Crystal record: Fe2PdZn (Pmm2)

The starting structure is that of Ni2InSn (Pmm2), with Ni replaced by Fe, Sn replaced by Zn, and In replaced by Pd.

VASP relaxed the atoms and the lattice in PBE, with PBE PAW potentials (Fe_pv, Zn, Pd), a 520 eV cutoff, Gaussian smearing of 0.1 eV and 5×3×3 k-points along the computed cell's own vectors. The spins are collinear and spin–orbit coupling is left out, so no moment has an orbital part. An atom's moment is the part within a sphere round it, so the atoms' moments needn't add up to the cell's. In a test, such moments on V to Ni lay typically 0.2 to 0.4 μB from measured ordered moments. In a test, a search of spin orders like the one below ended with antiparallel spins for three in four known antiferromagnets, and with parallel ones for seven in eight ferromagnets.

Computing times, on virtual CPUs of a shared Intel Xeon server
Method | k-points | Work | Runs | Total CPU time
PBE (VASP) | 5×3×3 | 1 cell of 24 atoms, relaxed | 8 | 9.1 h
A total includes any relaxation, mostly from another method's geometry, and further runs for band edges, spin states, other properties or references, whose cells and meshes can differ.

A machine-learned potential finds that the relaxed structure, once disturbed, distorts and gains about 259 meV per atom or more. The PBE formation energy is against the pure elements, each relaxed by the same method, and has no fitted corrections. In a test on known compounds, such values lay typically 0.05 eV per atom from measured enthalpies, and over 0.18 in one case of ten.

The crystal is orthorhombic (Pmm2). Its 24-atom cell in extended XYZ format, in Å:
24
Lattice="0 4.9971 0 0 0 8.581 8.6962 0 0" pbc="T T T"
Fe 0 2.499 4.317
Fe 0 0 8.564
Fe 0 3.741 2.151
Fe 0 1.256 6.426
Fe 0 1.256 2.151
Fe 0 3.741 6.426
Fe 4.348 2.499 4.317
Fe 4.348 0 8.564
Fe 4.348 3.741 2.151
Fe 4.348 1.256 6.426
Fe 4.348 1.256 2.151
Fe 4.348 3.741 6.426
Zn 2.174 2.499 5.726
Zn 0 2.499 8.567
Zn 0 0 4.298
Zn 6.522 2.499 5.726
Zn 4.348 2.499 8.567
Zn 4.348 0 4.298
Pd 2.174 2.499 2.89
Pd 2.174 0 7.123
Pd 2.174 0 1.429
Pd 6.522 2.499 2.89
Pd 6.522 0 7.123
Pd 6.522 0 1.429

Spin moments in μB, in the same order of atoms:
PBE: 2.39 2.56 2.61 2.42 2.61 2.42 −2.39 −2.56 −2.61 −2.42 −2.61 −2.42 0.00 −0.07 −0.07 0.00 0.07 0.07 0.00 0.00 0.00 0.00 0.00 0.00

Property | Method and value
Net spin moment of the 24-atom cell | PBE gives 0.00 μB
Formation energy | PBE gives 0.242 eV/atom
Volume | PBE gives 15.54 Å³ per atom

In PBE the state given has antiparallel spins that cancel, and no gap or one of under 0.1 eV. Its spins started with sizes of 3 μB on Fe. The cell was doubled to hold this order. The crystal was first relaxed from a start with parallel spins, and two other patterns of signs were then tried at that geometry. The lower lay 28 meV per atom of Fe below the first state, so it was relaxed in its turn and is the one given. The first had parallel spins, with a net moment of 32.33 μB for this cell. An order that wasn't tried may lie lower. The relaxation kept the symmetry of the atoms and their starting spins. Any distortions of under 0.02 Å were then averaged out.

As the formation energy is positive, the crystal is unstable against its elements in this method.